Relaxed structures: Sn2SSe3

One point defect at a time was put into Sn2SSe3: Se vacancy (site 2 of 3); S-on-Se antisite (site 2 of 3); Se vacancy (site 3 of 3). The perfect cell has 24 atoms. Its lattice was held, and the atoms relaxed.

Sn2SSe3 (P-1), relaxed in PBE+D3(BJ) (GPAW):
{"group": "P-1", "cell": {"a": 3.795, "b": 6.562, "c": 12.5, "alpha": 105.13, "beta": 98.73, "gamma": 90.0}, "sites": [["S", "2i", 0.1894, 0.5217, 0.3789], ["Se", "2i", 0.0672, 0.7329, 0.1346], ["Se", "2i", 0.3169, 0.9827, 0.6339], ["Se", "2i", 0.4328, 0.7659, 0.8655], ["Sn", "1a", 0, 0, 0], ["Sn", "1e", 0.5, 0.5, 0], ["Sn", "2i", 0.2504, 0.2542, 0.5007]]}

A neutral Se vacancy (site 2 of 3) in Sn2SSe3 (P-1), 24-atom cell, relaxed in PBE+D3(BJ) (GPAW):
23
Lattice="-1.6257 3.7948 6.3579 1.6257 3.7948 -6.3579 -12.3532 1.8974 0.2091" pbc="T T T"
Sn 1.609 3.794 -6.348
Se -0.519 3.779 -4.615
Sn -4.938 5.69 -4.61
Sn 0.796 1.899 -3.157
Sn 0.745 5.696 -3.161
S -3.854 3.981 -2.939
S -6.971 5.692 -2.922
Sn -5.981 3.636 -1.681
Se -10.285 5.709 -1.509
Se -1.301 1.897 -1.444
Se -1.323 5.695 -1.391
Se -4.529 1.899 -0.068
Sn -0.022 3.799 0.016
Se -7.768 3.825 0.226
Se -7.76 7.551 0.23
Se -11.114 3.79 1.68
Se -2.148 3.817 1.735
Sn -5.957 5.691 1.688
Se -11.082 7.599 1.678
S -8.412 5.687 3.079
S -5.477 3.603 3.416
Sn -7.6 3.948 4.679
Se -11.896 5.679 4.824

A neutral S-on-Se antisite (site 2 of 3) in Sn2SSe3 (P-1), 24-atom cell, relaxed in PBE+D3(BJ) (GPAW):
24
Lattice="-1.6257 3.7948 6.3579 1.6257 3.7948 -6.3579 -12.3532 1.8974 0.2091" pbc="T T T"
Se -0.483 3.782 -4.641
Sn -4.938 5.692 -4.633
S -3.808 3.796 -3.238
S -6.871 5.693 -2.902
Se -1.283 1.897 -1.462
Sn -5.748 3.806 -1.498
Se -10.266 5.7 -1.524
Se -1.298 5.692 -1.451
S -4.63 5.691 -0.066
Se -4.47 1.898 -0.023
Sn -0.004 3.796 0
Sn -0.004 7.589 0
Se -7.84 3.794 0.246
Se -7.838 7.591 0.246
Se -11.086 3.795 1.676
Se -2.108 3.808 1.717
Sn -6.561 5.692 1.713
Se -11.072 7.589 1.669
S -5.434 3.794 3.12
Sn -0.846 1.897 3.171
Sn -0.814 5.692 3.178
S -8.491 5.692 3.458
Se -11.892 5.683 4.834
Sn -7.372 3.784 4.86

A neutral Se vacancy (site 3 of 3) in Sn2SSe3 (P-1), 24-atom cell, relaxed in PBE+D3(BJ) (GPAW):
23
Lattice="-1.6257 3.7948 6.3579 1.6257 3.7948 -6.3579 -12.3532 1.8974 0.2091" pbc="T T T"
Sn -4.899 5.643 -4.613
Se -0.597 3.648 -4.373
S -3.826 3.721 -3.213
Sn 0.784 5.698 -3.172
Sn -11.283 3.826 -3.078
S -6.869 5.666 -2.911
Sn -5.763 3.748 -1.503
Se -1.336 5.374 -1.458
Se -10.192 5.712 -1.49
Sn -5.752 7.548 -1.504
Se -4.437 1.839 -0.033
Se -4.491 5.646 -0.018
Se -7.833 7.575 0.242
Se -7.832 3.726 0.267
Sn -12.149 5.892 0.363
Se -11.062 7.995 1.467
Se -11.136 3.845 1.627
Se -2.068 3.826 1.745
Sn -6.581 5.646 1.731
S -5.419 3.752 3.15
S -8.517 5.653 3.453
Se -11.941 5.741 4.821
Sn -2.132 4.019 6.109
